Relaxed structures: Sc4SeTe2

Biaxial strain was applied to Sc4SeTe2 in the (11-20) plane. Positive strain is tensile. Indices refer to the conventional cell of the ordered crystal (R-3m). The atoms and the rest of the lattice relaxed, so that the only stress is the imposed one.

Sc4SeTe2 (R-3m), -1% biaxial strain in the (11-20) plane, relaxed in PBEsol (VASP):
{"group": "C2/m", "cell": {"a": 6.554, "b": 3.853, "c": 13.058, "beta": 99.63}, "sites": [["Sc", "4i", 0.1351, 0, 0.4081], ["Sc", "4i", 0.2049, 0.5, 0.117], ["Se", "2a", 0, 0, 0], ["Te", "4i", 0.0806, 0.5, 0.7389]]}

Sc4SeTe2 (R-3m), -0.5% biaxial strain in the (11-20) plane, relaxed in PBEsol (VASP):
{"group": "C2/m", "cell": {"a": 6.588, "b": 3.837, "c": 13.124, "beta": 99.63}, "sites": [["Sc", "4i", 0.1356, 0, 0.4081], ["Sc", "4i", 0.2053, 0.5, 0.1169], ["Se", "2a", 0, 0, 0], ["Te", "4i", 0.0802, 0.5, 0.7391]]}

Sc4SeTe2 (R-3m), +0.5% biaxial strain in the (11-20) plane, relaxed in PBEsol (VASP):
{"group": "C2/m", "cell": {"a": 6.654, "b": 3.808, "c": 13.256, "beta": 99.63}, "sites": [["Sc", "4i", 0.1364, 0, 0.4081], ["Sc", "4i", 0.206, 0.5, 0.1167], ["Se", "2a", 0, 0, 0], ["Te", "4i", 0.0794, 0.5, 0.7397]]}

Sc4SeTe2 (R-3m), +1% biaxial strain in the (11-20) plane, relaxed in PBEsol (VASP):
{"group": "C2/m", "cell": {"a": 6.687, "b": 3.794, "c": 13.322, "beta": 99.63}, "sites": [["Sc", "4i", 0.1367, 0, 0.4081], ["Sc", "4i", 0.2063, 0.5, 0.1165], ["Se", "2a", 0, 0, 0], ["Te", "4i", 0.0791, 0.5, 0.7399]]}

Sc4SeTe2 (R-3m), +1% biaxial strain in the (11-20) plane, other dimensions held, relaxed in PBEsol (VASP):
{"group": "C2/m", "cell": {"a": 6.687, "b": 3.822, "c": 13.322, "beta": 99.63}, "sites": [["Sc", "4i", 0.1363, 0, 0.4078], ["Sc", "4i", 0.2059, 0.5, 0.1164], ["Se", "2a", 0, 0, 0], ["Te", "4i", 0.0796, 0.5, 0.7401]]}
